Relaxed structures: Ca5Ag4Zn

Films of Ca5Ag4Zn with (101) faces were cut to different thicknesses. Each has the bulk's composition, and bare surfaces. Indices refer to the conventional cell of the ordered crystal (P4/mmm). On the cubic axes of the simpler crystal in which Zn and Ag aren't told apart, (101) is of the type {510}. The in-plane lattice was held at the bulk's, and all atoms relaxed.

Ca5Ag4Zn (P4/mmm), relaxed in r2SCAN+rVV10:
{"group": "P4/mmm", "cell": {"a": 3.673, "c": 18.096}, "sites": [["Ag", "2h", 0.5, 0.5, 0.1001], ["Ag", "2h", 0.5, 0.5, 0.3001], ["Ca", "1a", 0, 0, 0], ["Ca", "2g", 0, 0, 0.1992], ["Ca", "2g", 0, 0, 0.4005], ["Zn", "1d", 0.5, 0.5, 0.5]]}

The (101) surface of Ca5Ag4Zn (P4/mmm), 3.6 Å film, relaxed in r2SCAN:
10
Lattice="18.586 0 0 0 3.6963 0 0 0 15.8665" pbc="T T F"
Ca 10.223 0 6.198
Ag 1.261 1.848 6.551
Ca 3.619 0 7.259
Ag 6.034 1.848 7.451
Ca 17.848 0 7.933
Zn 8.555 1.848 7.933
Ag 11.076 1.848 8.416
Ca 13.491 0 8.608
Ag 15.849 1.848 9.316
Ca 6.886 0 9.668

The (101) surface of Ca5Ag4Zn (P4/mmm), 3.6 Å film, relaxed in PBEsol:
10
Lattice="18.3412 0 0 0 3.6552 0 0 0 15.8665" pbc="T T F"
Ca 10.134 0 6.223
Ag 1.222 1.828 6.526
Ca 3.537 0 7.268
Ag 5.935 1.828 7.446
Ca 17.613 0 7.933
Zn 8.442 1.828 7.933
Ag 10.95 1.828 8.421
Ca 13.347 0 8.598
Ag 15.663 1.828 9.341
Ca 6.751 0 9.644

The (101) surface of Ca5Ag4Zn (P4/mmm), 3.6 Å film, relaxed in r2SCAN+rVV10:
10
Lattice="18.4725 0 0 0 3.6719 0 0 0 15.8665" pbc="T T F"
Ca 10.174 0 6.202
Ag 1.236 1.836 6.514
Ca 3.57 0 7.282
Ag 5.992 1.836 7.442
Ca 17.739 0 7.933
Zn 8.503 1.836 7.933
Ag 11.013 1.836 8.425
Ca 13.435 0 8.585
Ag 15.769 1.836 9.353
Ca 6.832 0 9.665

The (101) surface of Ca5Ag4Zn (P4/mmm), 7.2 Å film, relaxed in r2SCAN:
20
Lattice="18.586 0 0 0 3.6963 0 0 0 19.4483" pbc="T T F"
Ag 1.497 1.848 6.664
Ca 10.297 0 6.838
Ag 4.355 1.848 6.843
Ca 14.018 0 7.354
Ca 17.871 0 7.921
Ca 6.435 0 8.361
Ca 2.813 0 8.712
Zn 8.99 1.848 8.775
Ag 11.729 1.848 8.829
Ag 15.715 1.848 9.251
Ag 0.657 1.848 10.198
Ag 4.642 1.848 10.62
Ca 13.558 0 10.736
Zn 7.381 1.848 10.673
Ca 9.936 0 11.087
Ca 17.086 0 11.528
Ca 2.354 0 12.094
Ca 6.074 0 12.61
Ag 12.016 1.848 12.605
Ag 14.874 1.848 12.784

The (101) surface of Ca5Ag4Zn (P4/mmm), 7.2 Å film, relaxed in PBEsol:
20
Lattice="18.3412 0 0 0 3.6552 0 0 0 19.4483" pbc="T T F"
Ag 1.471 1.828 6.725
Ca 10.17 0 6.844
Ag 4.3 1.828 6.89
Ca 13.832 0 7.385
Ca 17.621 0 7.931
Ca 6.351 0 8.373
Ca 2.779 0 8.728
Zn 8.88 1.828 8.774
Ag 11.584 1.828 8.841
Ag 15.511 1.828 9.295
Ag 0.645 1.828 10.153
Ag 4.572 1.828 10.608
Ca 13.377 0 10.72
Zn 7.276 1.828 10.674
Ca 9.804 0 11.076
Ca 16.876 0 11.518
Ca 2.324 0 12.063
Ca 5.986 0 12.604
Ag 11.856 1.828 12.558
Ag 14.685 1.828 12.723

The (101) surface of Ca5Ag4Zn (P4/mmm), 7.2 Å film, relaxed in r2SCAN+rVV10:
20
Lattice="18.4725 0 0 0 3.6719 0 0 0 19.4483" pbc="T T F"
Ag 1.488 1.836 6.683
Ca 10.23 0 6.829
Ag 4.326 1.836 6.851
Ca 13.932 0 7.358
Ca 17.754 0 7.918
Ca 6.397 0 8.353
Ca 2.798 0 8.723
Zn 8.94 1.836 8.779
Ag 11.657 1.836 8.836
Ag 15.622 1.836 9.27
Ag 0.65 1.836 10.179
Ag 4.615 1.836 10.612
Ca 13.473 0 10.725
Zn 7.332 1.836 10.67
Ca 9.875 0 11.095
Ca 16.99 0 11.53
Ca 2.34 0 12.09
Ca 6.041 0 12.619
Ag 11.946 1.836 12.598
Ag 14.784 1.836 12.766

The (101) surface of Ca5Ag4Zn (P4/mmm), 10.7 Å film, relaxed in r2SCAN:
30
Lattice="18.586 0 0 0 3.6963 0 0 0 23.0302" pbc="T T F"
Ca 10.386 0 6.408
Ag 1.804 1.848 6.783
Ca 14.212 0 7.156
Ag 5.132 1.848 7.406
Zn 8.261 1.848 7.828
Ca 18.04 0 7.895
Ag 12.026 1.848 8.381
Ca 2.977 0 8.853
Ag 15.785 1.848 9.164
Ca 6.396 0 9.483
Ca 9.86 0 9.904
Ag 0.752 1.848 10.163
Ca 13.529 0 10.621
Ag 4.308 1.848 11.046
Ca 17.11 0 11.515
Zn 7.817 1.848 11.515
Ag 11.325 1.848 11.984
Ca 2.105 0 12.409
Ag 14.881 1.848 12.867
Ca 5.773 0 13.126
Ca 9.237 0 13.547
Ag 18.435 1.848 13.866
Ca 12.657 0 14.177
Ag 3.608 1.848 14.649
Ca 16.179 0 15.135
Zn 7.372 1.848 15.202
Ag 10.502 1.848 15.624
Ca 1.421 0 15.874
Ag 13.829 1.848 16.248
Ca 5.248 0 16.622

The (101) surface of Ca5Ag4Zn (P4/mmm), 10.7 Å film, relaxed in PBEsol:
30
Lattice="18.3412 0 0 0 3.6552 0 0 0 23.0302" pbc="T T F"
Ca 10.241 0 6.454
Ag 1.824 1.828 6.874
Ca 14.027 0 7.195
Ag 5.093 1.828 7.457
Zn 8.045 1.828 7.8
Ca 17.817 0 7.921
Ag 11.87 1.828 8.426
Ca 2.958 0 8.913
Ag 15.59 1.828 9.2
Ca 6.293 0 9.529
Ca 9.715 0 9.879
Ag 0.736 1.828 10.158
Ca 13.359 0 10.621
Ag 4.263 1.828 11.103
Ca 16.884 0 11.515
Zn 7.714 1.828 11.515
Ag 11.165 1.828 11.928
Ca 2.068 0 12.409
Ag 14.692 1.828 12.872
Ca 5.713 0 13.151
Ca 9.134 0 13.501
Ag 18.179 1.828 13.831
Ca 12.47 0 14.117
Ag 3.557 1.828 14.604
Ca 15.951 0 15.109
Zn 7.383 1.828 15.23
Ag 10.334 1.828 15.573
Ca 1.401 0 15.835
Ag 13.603 1.828 16.157
Ca 5.186 0 16.577

The (101) surface of Ca5Ag4Zn (P4/mmm), 14.3 Å film, relaxed in r2SCAN:
40
Lattice="18.586 0 0 0 3.6963 0 0 0 26.6121" pbc="T T F"
Ca 10.529 0 6.437
Ag 1.749 1.848 6.693
Ca 14.215 0 7.213
Ag 4.64 1.848 7.192
Ca 17.962 0 7.733
Zn 8.922 1.848 8.19
Ag 11.933 1.848 8.452
Ca 2.865 0 8.808
Ca 6.517 0 9
Ag 15.839 1.848 9.174
Ag 0.578 1.848 10
Ca 10.014 0 10.247
Ca 13.578 0 10.716
Ag 4.557 1.848 10.752
Zn 7.637 1.848 11.28
Ca 17.088 0 11.474
Ca 2.101 0 12.169
Ag 11.509 1.848 12.334
Ca 5.732 0 12.933
Ag 14.891 1.848 12.945
Ca 9.163 0 13.679
Ag 0.004 1.848 13.667
Ag 3.386 1.848 14.278
Ca 12.794 0 14.443
Ca 16.393 0 15.138
Zn 7.258 1.848 15.332
Ca 1.317 0 15.896
Ag 10.339 1.848 15.86
Ca 4.881 0 16.365
Ag 14.318 1.848 16.613
Ag 17.643 1.848 17.438
Ca 8.378 0 17.612
Ca 12.03 0 17.804
Ag 2.962 1.848 18.16
Zn 5.973 1.848 18.422
Ca 15.519 0 18.879
Ca 0.68 0 19.399
Ag 10.255 1.848 19.42
Ag 13.146 1.848 19.92
Ca 4.366 0 20.175

The (101) surface of Ca5Ag4Zn (P4/mmm), 14.3 Å film, relaxed in PBEsol:
40
Lattice="18.3412 0 0 0 3.6552 0 0 0 26.6121" pbc="T T F"
Ca 10.396 0 6.49
Ag 1.712 1.828 6.777
Ca 14.016 0 7.284
Ag 4.564 1.828 7.26
Ca 17.707 0 7.767
Zn 8.81 1.828 8.239
Ag 11.762 1.828 8.508
Ca 2.816 0 8.857
Ca 6.422 0 9.021
Ag 15.633 1.828 9.237
Ag 0.535 1.828 10.001
Ca 9.883 0 10.283
Ca 13.395 0 10.744
Ag 4.515 1.828 10.768
Zn 7.521 1.828 11.296
Ca 16.861 0 11.505
Ca 2.074 0 12.161
Ag 11.372 1.828 12.353
Ca 5.646 0 12.947
Ag 14.675 1.828 12.95
Ca 9.053 0 13.665
Ag 0.024 1.828 13.662
Ag 3.327 1.828 14.259
Ca 12.625 0 14.451
Ca 16.179 0 15.107
Zn 7.178 1.828 15.316
Ag 10.184 1.828 15.844
Ca 1.304 0 15.868
Ca 4.816 0 16.329
Ag 14.164 1.828 16.611
Ag 17.407 1.828 17.375
Ca 8.277 0 17.591
Ca 11.883 0 17.755
Ag 2.937 1.828 18.104
Zn 5.889 1.828 18.373
Ca 15.333 0 18.845
Ca 0.683 0 19.328
Ag 10.135 1.828 19.352
Ag 12.987 1.828 19.835
Ca 4.303 0 20.122

The (101) surface of Ca5Ag4Zn (P4/mmm), 14.3 Å film, relaxed in r2SCAN+rVV10:
40
Lattice="18.4725 0 0 0 3.6719 0 0 0 26.6121" pbc="T T F"
Ca 10.463 0 6.455
Ag 1.752 1.836 6.726
Ca 14.133 0 7.228
Ag 4.62 1.836 7.222
Ca 17.853 0 7.742
Zn 8.871 1.836 8.218
Ag 11.863 1.836 8.481
Ca 2.851 0 8.838
Ca 6.478 0 9.024
Ag 15.749 1.836 9.201
Ag 0.565 1.836 10.008
Ca 9.959 0 10.269
Ca 13.5 0 10.722
Ag 4.526 1.836 10.773
Zn 7.592 1.836 11.297
Ca 16.985 0 11.489
Ca 2.086 0 12.17
Ag 11.449 1.836 12.342
Ca 5.694 0 12.942
Ag 14.797 1.836 12.943
Ca 9.11 0 13.67
Ag 0.007 1.836 13.669
Ag 3.355 1.836 14.27
Ca 12.719 0 14.442
Ca 16.292 0 15.123
Zn 7.212 1.836 15.315
Ag 10.278 1.836 15.839
Ca 1.305 0 15.89
Ca 4.845 0 16.343
Ag 14.239 1.836 16.605
Ag 17.528 1.836 17.411
Ca 8.326 0 17.588
Ca 11.954 0 17.774
Ag 2.941 1.836 18.131
Zn 5.934 1.836 18.394
Ca 15.423 0 18.871
Ca 0.671 0 19.384
Ag 10.184 1.836 19.39
Ag 13.052 1.836 19.886
Ca 4.341 0 20.157
